SrCaScGeO6 (F-43m)

SrCaScGeO6 was derived from Sr2ScReO6 (Fm-3m) by making a 1 + 1 superlattice of Sr and Ca (111) planes, then replacing Re by Ge.

Quantum ESPRESSO relaxed the cell in PBEsol, with GBRV 1.5 ultrasoft PBEsol pseudopotentials, cutoffs of 45 Ry for the orbitals and 360 Ry for the density, and Gaussian smearing of 0.1 eV. A copy was also relaxed with the machine-learned potential MACE-MPA-0.

Computing times, on virtual CPUs of a shared server
Method | k-points | One run
PBEsol (Quantum ESPRESSO) | 7×7×7 | 73 s on 2 CPUs
LAK (VASP) | 7×7×7 | not given
MACE-MPA-0 | n/a | under 1 s on 1 CPU
One run is the wall time to compute the 10-atom cell from scratch, at fixed geometry with those k-points, plus any analysis of its bands, orbitals and charges, which differs between methods.

A machine-learned potential finds that this structure, once disturbed, distorts and gains at least 17 meV per atom. The density of states is a broadened average over interpolated bands, and can be 20% or more from the value at the Fermi level itself.

The crystal is cubic (F-43m). Its primitive cell in JSON:
{"lattice_angstrom": [[5.5258, 0.0, 0.0], [-2.7629, 4.7855, 0.0], [2.7629, -1.5952, 4.5118]], "species": ["O", "O", "O", "O", "O", "O", "Sc", "Ca", "Sr", "Ge"], "fractional": [[0.2395, 0.2395, 0.7605], [0.7605, 0.7605, 0.2395], [0.7605, 0.7605, 0.7605], [0.2395, 0.2395, 0.2395], [0.7605, 0.2395, 0.2395], [0.2395, 0.7605, 0.7605], [0.5, 0.5, 0.5], [0.75, 0.25, 0.75], [0.25, 0.75, 0.25], [0.0, 0.0, 0.0]]}

At 0 K, MACE-MPA-0 finds it unstable, with imaginary vibration at the zone centre (down to 142i cm⁻¹).

Formation energy (eV/atom): PBEsol gives −2.657, MACE-MPA-0 gives −2.687
Volume per atom (Å³): PBEsol gives 11.93, MACE-MPA-0 gives 12.57
Density of states at E_F (states/eV per atom): PBEsol gives 0.46

It has no band gap in PBEsol, and the states at the Fermi level are mainly O p.